Tetragonal NaHgP from first principles

NaHgP was derived from NaZnP (P4/nmm) by replacing Zn by Hg.

Structure relaxed by PBEsol in our DFT code. Relaxed separately: the machine-learned potential MACE-MPA-0 and r2SCAN (our DFT code).

Computing times, on virtual CPUs of a shared Intel Xeon (Granite Rapids) server
Method | k-points | One run
PBEsol (our DFT code) | 10×10×6 | 80 s on 1 CPU
r2SCAN (our DFT code) | 10×10×6 | 77 s on 1 CPU
HSE06 (our DFT code) | 6×6×3 | 2 min on 2 CPUs
MACE-MPA-0 | n/a | under 1 s on 1 CPU
One run is the wall time to compute the 6-atom cell from scratch, at fixed geometry with those k-points, plus any analysis of its bands, orbitals and charges, which differs between methods.

The density of states is a broadened average over interpolated bands, and can be 20% or more from the value at the Fermi level itself. The orbitals' densities at the program's own Fermi level add up to more than the PBEsol density of states. Two such values in three are over 10% too low, and some by half. The formation energy's elemental references include orthorhombic P.

The crystal is tetragonal (P4/nmm). Its primitive cell in fractional coordinates:
a, b, c = 4.335, 4.335, 7.015 Å; α, β, γ = 90°, 90°, 90°
Na 0 0.5 0.6494
Na 0.5 0 0.3506
P 0.5 0 0.7649
P 0 0.5 0.2351
Hg 0 0 0
Hg 0.5 0.5 0

Property | Method and value
Formation energy (eV/atom) | PBEsol gives −0.125, MACE-MPA-0 gives −0.090, r2SCAN gives −0.157
Volume per atom (Å³) | PBEsol gives 21.97, MACE-MPA-0 gives 23.74, r2SCAN gives 22.42
Bulk modulus (GPa) | MACE-MPA-0 gives 40
Density of states at E_F (states/eV per atom) | PBEsol gives 0.07, r2SCAN gives 0.04
Shear modulus (GPa) | MACE-MPA-0 gives 5
Debye temperature from elasticity (K) | MACE-MPA-0 gives 109
Highest phonon at Γ (cm⁻¹) | PBEsol gives 264, MACE-MPA-0 gives 238

It has no band gap in PBEsol, and the states at the Fermi level are mainly P p and Hg s. Local-orbital PBE in the program SIESTA disagrees on the Debye temperature from elasticity, giving 181 K.

At 0 K, PBEsol finds it unstable, with imaginary vibration at the zone centre (down to 46i cm⁻¹), though local-orbital PBE in the program SIESTA finds no imaginary vibration at the zone centre.